Relaxed structures: LiCuInS3

Hydrostatic pressure was applied to LiCuInS3. The atoms and the lattice relaxed at each pressure.

LiCuInS3 (Imm2), at 1.5 GPa, relaxed in PBE (GPAW):
{"group": "Imm2", "cell": {"a": 3.547, "b": 4.479, "c": 14.151}, "sites": [["Cu", "2b", 0, 0.5, 0.0043], ["In", "2b", 0, 0.5, 0.3462], ["Li", "2b", 0, 0.5, 0.6546], ["S", "2a", 0, 0, 0.9885], ["S", "2b", 0, 0.5, 0.1664], ["S", "2b", 0, 0.5, 0.84]]}

LiCuInS3 (Imm2), at 3 GPa, relaxed in PBE (GPAW):
{"group": "Imm2", "cell": {"a": 3.5, "b": 4.456, "c": 14.065}, "sites": [["Cu", "2b", 0, 0.5, 0.0042], ["In", "2b", 0, 0.5, 0.3466], ["Li", "2b", 0, 0.5, 0.6532], ["S", "2a", 0, 0, 0.99], ["S", "2b", 0, 0.5, 0.1666], ["S", "2b", 0, 0.5, 0.8394]]}

LiCuInS3 (Imm2), at 4.5 GPa, relaxed in PBE (GPAW):
{"group": "Imm2", "cell": {"a": 3.46, "b": 4.435, "c": 13.984}, "sites": [["Cu", "2b", 0, 0.5, 0.004], ["In", "2b", 0, 0.5, 0.3469], ["Li", "2b", 0, 0.5, 0.6523], ["S", "2a", 0, 0, 0.9913], ["S", "2b", 0, 0.5, 0.1667], ["S", "2b", 0, 0.5, 0.8388]]}

LiCuInS3 (Imm2), at 6 GPa, relaxed in PBE (GPAW):
{"group": "Imm2", "cell": {"a": 3.425, "b": 4.417, "c": 13.907}, "sites": [["Cu", "2b", 0, 0.5, 0.0039], ["In", "2b", 0, 0.5, 0.3472], ["Li", "2b", 0, 0.5, 0.6515], ["S", "2a", 0, 0, 0.9925], ["S", "2b", 0, 0.5, 0.1668], ["S", "2b", 0, 0.5, 0.8381]]}
